Relaxed structures: CuNiAl

Films of CuNiAl with (100) faces were cut to different thicknesses. Each has the bulk's composition, and bare surfaces. The in-plane lattice was held at the bulk's, and all atoms relaxed.

CuNiAl (I4mm), relaxed in PBE (Quantum ESPRESSO):
{"group": "I4mm", "cell": {"a": 2.942, "c": 8.424}, "sites": [["Al", "2a", 0, 0, 0.3274], ["Cu", "2a", 0, 0, 0.0003], ["Ni", "2a", 0, 0, 0.6723]]}

The (100) surface of CuNiAl (I4mm), 4.4 Å film, relaxed in PBE (Quantum ESPRESSO):
9
Lattice="8.4236 0 0 0 2.9416 0 0 0 15.9553" pbc="T T F"
Ni 1.387 1.471 6.517
Al 7.062 1.471 6.502
Cu 4.199 1.471 6.617
Cu 0.027 0 7.978
Al 2.647 0 7.978
Ni 5.724 0 7.978
Cu 4.199 1.471 9.338
Ni 1.387 1.471 9.439
Al 7.062 1.471 9.453

The (100) surface of CuNiAl (I4mm), 5.9 Å film, relaxed in PBE (Quantum ESPRESSO):
12
Lattice="8.4236 0 0 0 2.9416 0 0 0 17.4329" pbc="T T F"
Al 7.232 1.471 6.55
Ni 1.301 1.471 6.571
Cu 4.102 1.471 6.589
Ni 5.75 0 7.745
Al 2.621 0 7.962
Cu 0.053 0 8.177
Cu 4.265 1.471 9.255
Al 6.833 1.471 9.471
Ni 1.538 1.471 9.687
Cu 8.314 0 10.844
Al 3.02 0 10.883
Ni 5.513 0 10.862

The (100) surface of CuNiAl (I4mm), 7.4 Å film, relaxed in PBE (Quantum ESPRESSO):
15
Lattice="8.4236 0 0 0 2.9416 0 0 0 18.9105" pbc="T T F"
Cu 4.155 1.471 6.416
Al 7.153 1.471 6.546
Ni 1.321 1.471 6.689
Ni 5.631 0 7.763
Al 2.818 0 7.914
Cu 8.407 0 8.161
Ni 1.6 1.471 9.455
Cu 4.266 1.471 9.455
Al 6.764 1.471 9.455
Cu 8.407 0 10.749
Al 2.818 0 10.996
Ni 5.631 0 11.147
Ni 1.321 1.471 12.222
Al 7.153 1.471 12.365
Cu 4.155 1.471 12.494
